Relaxed structures: AlNbC2

Films of AlNbC2 were cut with (10-10) or (11-20) faces. Each has the bulk's composition, and bare surfaces. Indices refer to the conventional cell of the ordered crystal (R-3m). On the cubic axes of the simpler crystal in which Al and Nb aren't told apart, (10-10) is of the type {211} and (11-20) is of the type {110}. The in-plane lattice was held at the bulk's, and all atoms relaxed.

AlNbC2 (R-3m), relaxed in r2SCAN:
{"group": "R-3m", "cell": {"a": 3.118, "c": 14.94}, "sites": [["Al", "3b", 0, 0, 0.5], ["C", "6c", 0, 0, 0.2485], ["Nb", "3a", 0, 0, 0]]}

AlNbC2 (R-3m), relaxed in r2SCAN+SOC:
{"group": "R-3m", "cell": {"a": 3.119, "c": 14.939}, "sites": [["Al", "3b", 0, 0, 0.5], ["C", "6c", 0, 0, 0.2485], ["Nb", "3a", 0, 0, 0]]}

The (10-10) surface of AlNbC2 (R-3m), 9.0 Å film, relaxed in r2SCAN:
40
Lattice="3.1186 0 0 0 14.9394 0 0 0 21.0657" pbc="T T F"
C 1.559 1.741 6.568
Nb 1.559 4.83 6.712
C 1.559 8.697 6.691
Al 1.559 12.644 6.949
C 0 6.023 7.276
C 0 13.714 7.297
Al 0 2.518 7.494
Nb 0 9.73 7.48
Nb 1.559 0.293 7.891
Al 1.559 7.444 8.275
C 1.559 11.213 8.281
C 1.559 3.758 8.376
C 0 1.298 9.16
C 0 8.677 9.231
Al 0 12.466 9.197
Nb 0 5.004 9.265
C 1.559 13.665 10.05
Al 1.559 2.459 10.095
C 1.559 6.298 10.072
Nb 1.559 10.014 10.286
Nb 0 14.885 10.78
C 0 3.661 10.994
Al 0 7.501 10.971
C 0 11.234 11.016
C 1.559 1.282 11.835
Nb 1.559 4.955 11.801
C 1.559 8.662 11.905
Al 1.559 12.433 11.869
C 0 6.202 12.69
Al 0 2.516 12.791
C 0 13.686 12.784
Nb 0 9.667 13.175
Nb 1.559 0.229 13.586
Al 1.559 7.442 13.572
C 1.559 3.937 13.79
C 1.559 11.185 13.769
Al 0 12.255 14.117
C 0 1.263 14.375
Nb 0 5.13 14.353
C 0 8.218 14.498

The (10-10) surface of AlNbC2 (R-3m), 9.0 Å film, relaxed in PBEsol:
40
Lattice="3.1045 0 0 0 14.8633 0 0 0 21.0657" pbc="T T F"
C 1.552 1.7 6.592
Nb 1.552 4.806 6.739
C 1.552 8.667 6.671
Al 1.552 12.565 6.94
C 0 6.012 7.281
C 0 13.648 7.327
Al 0 2.491 7.513
Nb 0 9.701 7.48
Nb 1.552 0.257 7.959
Al 1.552 7.385 8.246
C 1.552 11.143 8.297
C 1.552 3.718 8.388
C 0 1.293 9.186
C 0 8.637 9.218
Al 0 12.406 9.218
Nb 0 4.974 9.278
C 1.552 13.607 10.042
Al 1.552 2.453 10.111
C 1.552 6.268 10.063
Nb 1.552 9.941 10.259
Nb 0 14.831 10.807
C 0 3.641 11.003
Al 0 7.456 10.955
C 0 11.165 11.024
C 1.552 1.272 11.848
Nb 1.552 4.935 11.788
Al 1.552 12.366 11.848
C 1.552 8.616 11.88
C 0 6.191 12.678
Al 0 2.523 12.82
C 0 13.629 12.768
Nb 0 9.652 13.107
Nb 1.552 0.208 13.586
Al 1.552 7.418 13.553
C 1.552 11.124 13.739
C 1.552 3.897 13.784
Al 0 12.207 14.126
Nb 0 5.103 14.327
C 0 1.242 14.395
C 0 8.209 14.474

The (10-10) surface of AlNbC2 (R-3m), 9.0 Å film, relaxed in r2SCAN+SOC:
40
Lattice="3.1185 0 0 0 14.9397 0 0 0 21.0657" pbc="T T F"
C 1.559 1.741 6.568
Nb 1.559 4.83 6.712
C 1.559 8.696 6.691
Al 1.559 12.644 6.949
C 0 6.023 7.276
C 0 13.713 7.297
Al 0 2.518 7.494
Nb 0 9.729 7.48
Nb 1.559 0.293 7.891
Al 1.559 7.443 8.276
C 1.559 11.213 8.281
C 1.559 3.758 8.376
C 0 1.298 9.16
C 0 8.677 9.232
Al 0 12.466 9.196
Nb 0 5.005 9.264
Al 1.559 2.459 10.094
C 1.559 6.298 10.073
C 1.559 13.665 10.05
Nb 1.559 10.015 10.285
Nb 0 14.885 10.78
C 0 3.662 10.993
Al 0 7.501 10.971
C 0 11.234 11.016
C 1.559 1.283 11.834
Nb 1.559 4.955 11.801
C 1.559 8.662 11.906
Al 1.559 12.434 11.869
C 0 6.202 12.69
Al 0 2.516 12.79
C 0 13.687 12.785
Nb 0 9.667 13.175
Nb 1.559 0.231 13.586
Al 1.559 7.442 13.572
C 1.559 3.937 13.79
C 1.559 11.186 13.768
Al 0 12.255 14.116
C 0 1.264 14.375
Nb 0 5.13 14.354
C 0 8.219 14.498

The (11-20) surface of AlNbC2 (R-3m), 9.3 Å film, relaxed in r2SCAN:
24
Lattice="5.2953 0.001 0 -1.8376 5.0794 0 0 0 20.7612" pbc="T T F"
C 0.83 1.328 6.486
C 2.627 3.753 6.486
Al 2.648 0.001 6.728
Nb -0.919 2.54 6.651
Nb 0 0 7.856
C 3.505 1.293 8.018
Al 1.729 2.54 8.036
C -0.048 3.787 8.018
Al 2.648 0.001 9.633
C 0.897 1.27 9.623
C 2.561 3.81 9.623
Nb -0.919 2.54 9.739
Nb 0 0 11.022
C 3.48 1.27 11.138
Al 1.729 2.54 11.128
C -0.022 3.81 11.138
Al 2.648 0.001 12.725
C 0.871 1.247 12.743
C 2.587 3.833 12.743
Nb -0.919 2.54 12.905
Al 1.729 2.54 14.034
Nb 0 0 14.11
C 3.546 1.213 14.275
C -0.089 3.868 14.275

The (11-20) surface of AlNbC2 (R-3m), 9.3 Å film, relaxed in PBEsol:
24
Lattice="5.2687 0 0 -1.8294 5.0565 0 0 0 20.7612" pbc="T T F"
C 0.844 1.303 6.482
C 2.595 3.754 6.482
Al 2.634 0 6.708
Nb -0.915 2.528 6.666
Nb 0 0 7.932
C 3.489 1.291 8.038
C -0.049 3.765 8.038
Al 1.72 2.528 8.063
Al 2.634 0 9.622
C 0.897 1.259 9.614
C 2.543 3.798 9.614
Nb -0.915 2.528 9.713
Nb 0 0 11.048
C 3.457 1.27 11.148
Al 1.72 2.528 11.139
C -0.018 3.787 11.148
Al 2.634 0 12.698
C 0.865 1.237 12.724
C 2.574 3.819 12.724
Nb -0.915 2.528 12.83
Nb 0 0 14.095
Al 1.72 2.528 14.053
C 3.51 1.225 14.28
C -0.07 3.831 14.28

The (11-20) surface of AlNbC2 (R-3m), 9.3 Å film, relaxed in r2SCAN+SOC:
24
Lattice="5.2954 0.0011 0 -1.8376 5.0792 0 0 0 20.7612" pbc="T T F"
C 0.83 1.328 6.486
C 2.628 3.752 6.486
Al 2.648 0.001 6.727
Nb -0.919 2.54 6.652
Nb 0 0 7.857
C 3.506 1.293 8.019
Al 1.729 2.54 8.038
C -0.048 3.787 8.019
Al 2.648 0.001 9.633
C 0.897 1.27 9.623
C 2.561 3.81 9.623
Nb -0.919 2.54 9.739
Nb 0 0 11.022
C 3.48 1.271 11.138
Al 1.729 2.54 11.129
C -0.022 3.81 11.138
Al 2.648 0.001 12.723
C 0.871 1.247 12.742
C 2.587 3.833 12.742
Nb -0.919 2.54 12.904
Al 1.729 2.54 14.034
Nb 0 0 14.109
C 3.547 1.213 14.276
C -0.089 3.868 14.276
